Relaxed structures: Cu3PS2Se2

In Cu3PS2Se2, one Se atom in 8 (site 1 of 2) was replaced by Sb, I or Bi. All runs used one cell of 32 atoms, in which the atoms and the lattice relaxed.

Cu3PS2Se2 (Pmn21), relaxed in r2SCAN:
{"group": "Pmn2_1", "cell": {"a": 7.37, "b": 6.51, "c": 6.238}, "sites": [["Cu", "2a", 0, 0.172, 0.9993], ["Cu", "4b", 0.2475, 0.3406, 0.4614], ["P", "2a", 0, 0.8187, 0.4912], ["S", "4b", 0.2348, 0.6623, 0.6008], ["Se", "2a", 0, 0.1434, 0.612], ["Se", "2a", 0, 0.8241, 0.1304]]}

Cu3PS2Se2 (Pmn21), relaxed in PBEsol:
{"group": "Pmn2_1", "cell": {"a": 7.298, "b": 6.467, "c": 6.19}, "sites": [["Cu", "2a", 0, 0.1739, 0.0007], ["Cu", "4b", 0.247, 0.3403, 0.461], ["P", "2a", 0, 0.8188, 0.491], ["S", "4b", 0.2378, 0.6596, 0.6015], ["Se", "2a", 0, 0.146, 0.614], ["Se", "2a", 0, 0.826, 0.1264]]}

Sb substituting for Se (site 1 of 2) in Cu3PS2Se2 (Pmn21), 1 in 8, spin-polarized, relaxed in r2SCAN:
32
Lattice="0 6.605 6.312 0 -6.5647 6.2698 7.3303 0.0202 6.2909" pbc="T T T"
Se 0 -0.905 2.435
P 0 1.216 3.205
Se 0 -5.371 5.466
Se 0 1.146 5.469
S 1.965 -2.226 5.595
Se 3.661 0.947 5.599
Cu 0 -1.132 6.2
P 3.646 -1.175 6.338
Cu 0 5.518 6.314
Cu 1.855 -4.3 6.509
Cu 1.841 2.26 6.56
Se 3.608 -1.073 8.613
Se 3.722 5.511 8.634
Sb 0 -1.076 8.682
S 1.753 -4.375 8.763
S 5.578 2.209 8.784
S 1.727 2.322 8.821
Cu 3.705 -5.398 9.456
Cu 3.625 1.187 9.477
P 0 1.269 9.508
Cu 5.477 -2.158 9.631
Cu 1.924 -2.333 9.742
Cu 1.853 4.426 9.652
Cu 5.407 4.251 9.763
S 5.365 -2.206 11.886
Se 3.669 0.967 11.889
S 1.945 -2.188 11.994
S 5.385 4.397 12.015
P 3.684 -1.155 12.629
Cu 5.475 -4.28 12.799
Cu 5.49 2.28 12.851
S 5.603 2.342 15.112

Sb substituting for Se (site 1 of 2) in Cu3PS2Se2 (Pmn21), 1 in 8, spin-polarized, relaxed in PBEsol:
32
Lattice="0 6.5664 6.2664 0 -6.5275 6.2258 7.2423 0.0195 6.2461" pbc="T T T"
Se 0 -0.91 2.402
P 0 1.215 3.189
Se 0 -5.365 5.446
S 1.923 -2.236 5.545
Se 0 1.109 5.466
Se 3.616 0.958 5.551
Cu 0 -1.164 6.127
P 3.605 -1.169 6.295
Cu 0 5.465 6.258
Cu 1.833 -4.277 6.462
Cu 1.815 2.243 6.519
Sb 0 -1.075 8.606
Se 3.552 -1.041 8.577
Se 3.69 5.506 8.598
S 1.754 -4.332 8.691
S 5.488 2.215 8.711
S 1.726 2.332 8.755
Cu 3.661 -5.347 9.391
Cu 3.581 1.2 9.411
P 0 1.259 9.439
Cu 5.407 -2.134 9.559
Cu 1.835 4.413 9.58
Cu 1.905 -2.328 9.681
Cu 5.338 4.219 9.701
S 5.319 -2.217 11.791
Se 3.626 0.977 11.797
S 1.897 -2.2 11.904
S 5.345 4.347 11.924
P 3.638 -1.15 12.541
Cu 5.409 -4.258 12.708
Cu 5.427 2.263 12.765
S 5.517 2.352 15.001

I substituting for Se (site 1 of 2) in Cu3PS2Se2 (Pmn21), 1 in 8, spin-polarized, relaxed in r2SCAN:
32
Lattice="0 6.7081 6.2996 0 -6.6125 6.1989 7.3921 0.0478 6.2493" pbc="T T T"
Se 0 -0.911 2.415
P 0 1.198 3.202
Se 0 -5.331 5.426
Se 0 1.188 5.477
S 2.012 -2.225 5.569
Se 3.69 0.989 5.575
Cu 0 -1.171 6.026
P 3.693 -1.145 6.296
Cu 0 5.655 6.257
Cu 1.893 -4.321 6.46
Cu 1.857 2.35 6.506
Se 3.645 -1.035 8.55
I 0 -1.263 8.617
Se 3.747 5.625 8.6
S 1.782 -4.475 8.708
S 5.633 -4.182 8.723
S 5.61 2.186 8.759
S 1.759 2.478 8.773
Cu 3.799 -5.431 9.37
Cu 3.593 1.23 9.42
P 0 1.501 9.461
Cu 5.511 -2.086 9.574
Cu 1.881 4.574 9.624
Cu 2.089 -2.467 9.666
Cu 5.303 4.193 9.716
S 5.38 -2.178 11.818
Se 3.703 1.037 11.824
S 1.953 -2.124 11.881
S 5.439 4.536 11.931
P 3.699 -1.097 12.545
Cu 5.499 -4.273 12.709
Cu 5.535 2.397 12.756

I substituting for Se (site 1 of 2) in Cu3PS2Se2 (Pmn21), 1 in 8, spin-polarized, relaxed in PBEsol:
32
Lattice="0 6.6537 6.2496 0 -6.5636 6.1546 7.3167 0.0451 6.2021" pbc="T T T"
Se 0 -0.927 2.383
P 0 1.184 3.181
Se 0 -5.314 5.395
S 1.965 -2.227 5.522
Se 3.648 1.004 5.526
Se 0 1.167 5.465
Cu 0 -1.172 5.99
Cu 0 5.594 6.199
P 3.653 -1.136 6.251
Cu 1.872 -4.293 6.407
Cu 1.84 2.332 6.461
Se 3.601 -1.012 8.51
S 1.786 -4.431 8.632
I 0 -1.277 8.554
Se 3.716 5.597 8.558
S 5.551 -4.138 8.653
S 5.53 2.178 8.679
S 1.766 2.47 8.7
Cu 3.752 -5.372 9.299
Cu 3.565 1.236 9.346
P 0 1.458 9.366
Cu 5.453 -2.069 9.505
Cu 2.07 -2.451 9.598
Cu 5.247 4.157 9.645
Cu 1.864 4.539 9.552
S 5.352 -2.182 11.724
Se 3.668 1.049 11.728
S 1.909 -2.127 11.79
S 5.408 4.481 11.837
P 3.664 -1.091 12.453
Cu 5.445 -4.248 12.609
Cu 5.477 2.377 12.664

Bi substituting for Se (site 1 of 2) in Cu3PS2Se2 (Pmn21), 1 in 8, spin-polarized, relaxed in r2SCAN:
32
Lattice="0 6.6337 6.3379 0 -6.5728 6.2743 7.3376 0.0304 6.3061" pbc="T T T"
Se 0 -0.897 2.442
P 0 1.22 3.215
Se 0 -5.364 5.467
Se 0 1.154 5.492
S 1.975 -2.224 5.596
Se 3.659 0.96 5.616
Cu 0 -1.138 6.141
Cu 0 5.558 6.334
P 3.646 -1.164 6.356
Cu 1.861 -4.3 6.501
Cu 1.838 2.279 6.586
Se 3.598 -1.027 8.631
Bi 0 -1.151 8.713
Se 3.74 5.577 8.663
S 1.756 -4.386 8.756
S 5.582 2.217 8.788
S 1.726 2.372 8.849
Cu 3.718 -5.365 9.479
Cu 3.619 1.238 9.511
P 0 1.311 9.53
Cu 5.459 -2.129 9.646
Cu 1.879 4.475 9.678
Cu 2.058 -2.415 9.804
Cu 5.28 4.188 9.836
S 5.363 -2.194 11.902
Se 3.678 0.99 11.922
S 1.951 -2.169 12.033
S 5.387 4.434 12.065
P 3.692 -1.134 12.662
Cu 5.477 -4.269 12.807
Cu 5.5 2.309 12.892
S 5.612 2.402 15.155

Bi substituting for Se (site 1 of 2) in Cu3PS2Se2 (Pmn21), 1 in 8, spin-polarized, relaxed in PBEsol:
32
Lattice="0 6.5967 6.3049 0 -6.5301 6.2352 7.2436 0.0333 6.2701" pbc="T T T"
Se 0 -0.914 2.419
P 0 1.212 3.207
Se 0 -5.359 5.448
S 1.928 -2.228 5.545
Se 0 1.109 5.504
Se 3.607 0.979 5.579
Cu 0 -1.173 6.096
P 3.603 -1.155 6.317
Cu 0 5.502 6.303
Cu 1.836 -4.27 6.451
Cu 1.803 2.267 6.556
Se 3.515 -0.974 8.606
Se 3.729 5.59 8.64
S 1.753 -4.342 8.682
Bi 0 -1.153 8.668
S 5.491 2.221 8.716
S 1.725 2.389 8.793
Cu 3.665 -5.294 9.435
P 0 1.312 9.475
Cu 3.578 1.269 9.47
Cu 5.357 -2.093 9.582
Cu 1.886 4.47 9.617
Cu 2.054 -2.42 9.754
Cu 5.19 4.143 9.789
S 5.316 -2.194 11.815
Se 3.636 1.012 11.85
S 1.895 -2.175 11.956
S 5.349 4.388 11.991
P 3.641 -1.122 12.587
Cu 5.408 -4.237 12.721
Cu 5.441 2.301 12.826
S 5.518 2.422 15.063
